Relaxed structures: PdSe2

In PdSe2, a fraction x of the Se atoms was replaced by S. Every composition used one cell of 12 atoms with 8 of these sites, and the atoms and the lattice relaxed.

Pd4Se5S3 (R3), relaxed in PBEsol (VASP):
{"group": "R3", "cell": {"a": 8.565, "c": 10.438}, "sites": [["Pd", "3a", 0, 0, 0.4916], ["Pd", "9b", 0.1584, 0.3348, 0.8366], ["S", "9b", 0.0264, 0.2626, 0.3693], ["Se", "3a", 0, 0, 0.116], ["Se", "3a", 0, 0, 0.8852], ["Se", "9b", 0.0931, 0.6862, 0.2965]]}

PdSeS (P213), relaxed in PBEsol (VASP):
{"group": "P2_13", "cell": {"a": 6.006}, "sites": [["Pd", "4a", 0.0094, 0.9906, 0.4906], ["S", "4a", 0.1056, 0.1056, 0.1056], ["Se", "4a", 0.1112, 0.3888, 0.6112]]}

Pd4SeS7 (R3), relaxed in PBEsol (VASP):
{"group": "R3", "cell": {"a": 8.331, "c": 10.217}, "sites": [["Pd", "3a", 0, 0, 0.5011], ["Pd", "9b", 0.1696, 0.8293, 0.8333], ["S", "3a", 0, 0, 0.1082], ["S", "9b", 0.0327, 0.2657, 0.3677], ["S", "9b", 0.1007, 0.7009, 0.2995], ["Se", "3a", 0, 0, 0.8895]]}
